Relaxed structures: Ca2ZrSnO6

Hydrostatic pressure was applied to Ca2ZrSnO6. The atoms and the lattice relaxed at each pressure.

Ca2ZrSnO6 (P4/mmm), at 2.5 GPa, relaxed in PBE (GPAW):
{"group": "P4/mmm", "cell": {"a": 4.082, "c": 8.099}, "sites": [["Ca", "2g", 0, 0, 0.2551], ["O", "2e", 0, 0.5, 0.5], ["O", "2f", 0, 0.5, 0], ["O", "2h", 0.5, 0.5, 0.2529], ["Sn", "1d", 0.5, 0.5, 0.5], ["Zr", "1c", 0.5, 0.5, 0]]}

Ca2ZrSnO6 (P4/mmm), at 5 GPa, relaxed in PBE (GPAW):
{"group": "P4/mmm", "cell": {"a": 4.062, "c": 8.06}, "sites": [["Ca", "2g", 0, 0, 0.2549], ["O", "2e", 0, 0.5, 0.5], ["O", "2f", 0, 0.5, 0], ["O", "2h", 0.5, 0.5, 0.2529], ["Sn", "1d", 0.5, 0.5, 0.5], ["Zr", "1c", 0.5, 0.5, 0]]}

Ca2ZrSnO6 (P4/mmm), at 7.5 GPa, relaxed in PBE (GPAW):
{"group": "P4/mmm", "cell": {"a": 4.043, "c": 8.024}, "sites": [["Ca", "2g", 0, 0, 0.2547], ["O", "2e", 0, 0.5, 0.5], ["O", "2f", 0, 0.5, 0], ["O", "2h", 0.5, 0.5, 0.2528], ["Sn", "1d", 0.5, 0.5, 0.5], ["Zr", "1c", 0.5, 0.5, 0]]}

Ca2ZrSnO6 (P4/mmm), at 10 GPa, relaxed in PBE (GPAW):
{"group": "P4/mmm", "cell": {"a": 4.025, "c": 7.99}, "sites": [["Ca", "2g", 0, 0, 0.2545], ["O", "2e", 0, 0.5, 0.5], ["O", "2f", 0, 0.5, 0], ["O", "2h", 0.5, 0.5, 0.2528], ["Sn", "1d", 0.5, 0.5, 0.5], ["Zr", "1c", 0.5, 0.5, 0]]}
